Relaxed structures: PbSe

One point defect at a time was put into PbSe: Se vacancy; Pb interstitial. The perfect cell has 32 atoms. Its lattice was held, and the atoms relaxed.

A neutral Se vacancy in PbSe (Fm-3m), 32-atom cell, spin-polarized, relaxed in PBEsol (GPAW):
{"group": "Im-3m", "cell": {"a": 12.189}, "sites": [["Pb", "8c", 0.25, 0.25, 0.25], ["Pb", "12d", 0, 0.25, 0.5], ["Pb", "12e", 0, 0, 0.2501], ["Se", "6b", 0, 0, 0.5], ["Se", "24h", 0, 0.25, 0.25]]}

A neutral Pb interstitial in PbSe (Fm-3m), 32-atom cell, spin-polarized, relaxed in PBEsol (GPAW):
{"group": "I-43m", "cell": {"a": 12.189}, "sites": [["Pb", "2a", 0, 0, 0], ["Pb", "8c", 0.1474, 0.1474, 0.1474], ["Pb", "24g", 0.1249, 0.1249, 0.626], ["Se", "8c", 0.1358, 0.1358, 0.8642], ["Se", "24g", 0.1209, 0.3782, 0.6218]]}
